Relaxed structures: PdTe5

In PdTe5, a fraction x of the Te atoms was replaced by Se. Every composition used one cell of 6 atoms with 5 of these sites, and the atoms and the lattice relaxed.

PdTe5 (P2/m), relaxed in LDA (VASP):
{"group": "P2/m", "cell": {"a": 5.074, "b": 4.126, "c": 7.787, "beta": 90.76}, "sites": [["Pd", "1a", 0, 0, 0], ["Te", "1f", 0, 0.5, 0.5], ["Te", "2m", 0.2931, 0, 0.2868], ["Te", "2n", 0.293, 0.5, 0.87]]}

PdTe5 (P2/m), relaxed in HISS+SOC (our DFT code):
{"group": "P2/m", "cell": {"a": 5.174, "b": 4.101, "c": 8.314, "beta": 90.05}, "sites": [["Pd", "1a", 0, 0, 0], ["Te", "1f", 0, 0.5, 0.5], ["Te", "2m", 0.249, 0, 0.2854], ["Te", "2n", 0.2982, 0.5, 0.8907]]}

PdTe3Se2 (P2/m), relaxed in PBEsol (our DFT code):
{"group": "P2/m", "cell": {"a": 5.041, "b": 4.013, "c": 7.673, "beta": 93.98}, "sites": [["Pd", "1a", 0, 0, 0], ["Se", "2m", 0.2394, 0, 0.7216], ["Te", "1f", 0, 0.5, 0.5], ["Te", "2n", 0.3149, 0.5, 0.1317]]}

PdTe3Se2 (P2/m), relaxed in HSE06 (our DFT code):
{"group": "P2/m", "cell": {"a": 5.107, "b": 4.016, "c": 7.926, "beta": 94.57}, "sites": [["Pd", "1a", 0, 0, 0], ["Se", "2m", 0.2125, 0, 0.721], ["Te", "1f", 0, 0.5, 0.5], ["Te", "2n", 0.3149, 0.5, 0.12]]}

PdTe2Se3 (Pm), relaxed in PBEsol (our DFT code):
{"group": "Pm", "cell": {"a": 4.831, "b": 3.933, "c": 7.615, "beta": 91.12}, "sites": [["Pd", "1a", 0.9938, 0, 0.9942], ["Se", "1a", 0.2561, 0, 0.7123], ["Se", "1a", 0.7442, 0, 0.2822], ["Se", "1b", 0.6922, 0.5, 0.8796], ["Te", "1b", 0.0002, 0.5, 0.5074], ["Te", "1b", 0.3134, 0.5, 0.1242]]}

PdTe2Se3 (Pm), relaxed in LDA (VASP):
{"group": "Pm", "cell": {"a": 4.79, "b": 3.914, "c": 7.537, "beta": 90.94}, "sites": [["Pd", "1a", 0.9932, 0, 0.994], ["Se", "1a", 0.2631, 0, 0.7126], ["Se", "1a", 0.7387, 0, 0.2827], ["Se", "1b", 0.6926, 0.5, 0.8768], ["Te", "1b", 0.0008, 0.5, 0.5078], ["Te", "1b", 0.3116, 0.5, 0.1261]]}

PdTe2Se3 (Pm), relaxed in HSE06 (our DFT code):
{"group": "Pm", "cell": {"a": 4.89, "b": 3.931, "c": 7.871, "beta": 91.55}, "sites": [["Pd", "1a", 0.9976, 0, 0.9948], ["Se", "1a", 0.2278, 0, 0.7112], ["Se", "1a", 0.7675, 0, 0.2797], ["Se", "1b", 0.6928, 0.5, 0.8917], ["Te", "1b", 0.3189, 0.5, 0.1152], ["Te", "1b", 0.9954, 0.5, 0.5074]]}

PdTe2Se3 (Pm), relaxed in HISS+SOC (our DFT code):
{"group": "Pm", "cell": {"a": 4.879, "b": 3.923, "c": 7.905, "beta": 91.56}, "sites": [["Pd", "1a", 0.9975, 0, 0.9945], ["Se", "1a", 0.2221, 0, 0.7111], ["Se", "1a", 0.7733, 0, 0.2793], ["Se", "1b", 0.6919, 0.5, 0.8941], ["Te", "1b", 0.3194, 0.5, 0.1127], ["Te", "1b", 0.9957, 0.5, 0.5083]]}

PdTeSe4 (P2/m), relaxed in PBEsol (our DFT code):
{"group": "P2/m", "cell": {"a": 4.654, "b": 3.841, "c": 7.515, "beta": 91.15}, "sites": [["Pd", "1a", 0, 0, 0], ["Se", "2m", 0.2737, 0, 0.2909], ["Se", "2n", 0.3072, 0.5, 0.8854], ["Te", "1f", 0, 0.5, 0.5]]}

PdTeSe4 (P2/m), relaxed in HSE06 (our DFT code):
{"group": "P2/m", "cell": {"a": 4.7, "b": 3.833, "c": 7.857, "beta": 91.01}, "sites": [["Pd", "1a", 0, 0, 0], ["Se", "2m", 0.2432, 0, 0.29], ["Se", "2n", 0.3093, 0.5, 0.8983], ["Te", "1f", 0, 0.5, 0.5]]}

PdSe5 (P2/m), unstable to distortion according to a learned potential, relaxed in PBEsol (our DFT code):
{"group": "P2/m", "cell": {"a": 4.687, "b": 3.763, "c": 7.11, "beta": 90.11}, "sites": [["Pd", "1a", 0, 0, 0], ["Se", "1f", 0, 0.5, 0.5], ["Se", "2m", 0.2665, 0, 0.3046], ["Se", "2n", 0.3173, 0.5, 0.8762]]}

PdSe5 (P2/m), unstable to distortion according to a learned potential, relaxed in LDA (VASP):
{"group": "P2/m", "cell": {"a": 4.655, "b": 3.748, "c": 7.003, "beta": 90.15}, "sites": [["Pd", "1a", 0, 0, 0], ["Se", "1f", 0, 0.5, 0.5], ["Se", "2m", 0.2739, 0, 0.3052], ["Se", "2n", 0.3162, 0.5, 0.8729]]}

PdSe5 (P2/m), unstable to distortion according to a learned potential, relaxed in HSE06 (our DFT code):
{"group": "P2/m", "cell": {"a": 4.729, "b": 3.743, "c": 7.488, "beta": 90.59}, "sites": [["Pd", "1a", 0, 0, 0], ["Se", "1f", 0, 0.5, 0.5], ["Se", "2m", 0.2343, 0, 0.3041], ["Se", "2n", 0.3149, 0.5, 0.8909]]}

PdSe5 (P2/m), unstable to distortion according to a learned potential, relaxed in HISS+SOC (our DFT code):
{"group": "P2/m", "cell": {"a": 4.72, "b": 3.72, "c": 7.521, "beta": 91.09}, "sites": [["Pd", "1a", 0, 0, 0], ["Se", "1f", 0, 0.5, 0.5], ["Se", "2m", 0.2298, 0, 0.3059], ["Se", "2n", 0.3134, 0.5, 0.8937]]}
